Relaxed structures: LiSr2CoN2

In LiSr2CoN2, one Li atom in 4 was replaced by Na, Mg or Ca. All runs used one cell of 24 atoms, in which the atoms and the lattice relaxed.

LiSr2CoN2 (P42/mnm), spin-polarized, relaxed in PBE (Quantum ESPRESSO):
{"group": "P4_2/mnm", "cell": {"a": 5.387, "c": 7.365}, "sites": [["Co", "2a", 0, 0, 0], ["Li", "2b", 0, 0, 0.5], ["N", "4g", 0.2354, 0.7646, 0], ["Sr", "4d", 0, 0.5, 0.25]]}

Na substituting for Li in LiSr2CoN2 (P42/mnm), 1 in 4, spin-polarized, relaxed in PBE (Quantum ESPRESSO):
{"group": "Immm", "cell": {"a": 7.58, "b": 7.953, "c": 14.583}, "sites": [["Co", "2b", 0, 0.5, 0.5], ["Co", "2d", 0, 0.5, 0], ["Co", "4i", 0, 0, 0.2484], ["Li", "2c", 0, 0, 0.5], ["Li", "4j", 0, 0.5, 0.2537], ["N", "4g", 0, 0.2789, 0], ["N", "4h", 0, 0.2715, 0.5], ["N", "8m", 0.2365, 0, 0.2476], ["Na", "2a", 0, 0, 0], ["Sr", "16o", 0.2493, 0.2458, 0.3742]]}

Mg substituting for Li in LiSr2CoN2 (P42/mnm), 1 in 4, spin-polarized, relaxed in PBE (Quantum ESPRESSO):
{"group": "Immm", "cell": {"a": 7.625, "b": 7.66, "c": 14.826}, "sites": [["Co", "2b", 0, 0.5, 0.5], ["Co", "2d", 0, 0.5, 0], ["Co", "4i", 0, 0, 0.2434], ["Li", "2c", 0, 0, 0.5], ["Li", "4j", 0, 0.5, 0.2506], ["Mg", "2a", 0, 0, 0], ["N", "4g", 0, 0.2655, 0], ["N", "4h", 0, 0.2635, 0.5], ["N", "8m", 0.236, 0, 0.2479], ["Sr", "16o", 0.246, 0.2462, 0.3739]]}

Ca substituting for Li in LiSr2CoN2 (P42/mnm), 1 in 4, spin-polarized, relaxed in PBE (Quantum ESPRESSO):
{"group": "Immm", "cell": {"a": 7.553, "b": 8.006, "c": 14.64}, "sites": [["Ca", "2a", 0, 0, 0], ["Co", "2b", 0, 0.5, 0.5], ["Co", "2d", 0, 0.5, 0], ["Co", "4i", 0, 0, 0.2394], ["Li", "2c", 0, 0, 0.5], ["Li", "4j", 0, 0.5, 0.2592], ["N", "4g", 0, 0.2796, 0], ["N", "4h", 0, 0.2711, 0.5], ["N", "8m", 0.238, 0, 0.2428], ["Sr", "16o", 0.2452, 0.2387, 0.3717]]}
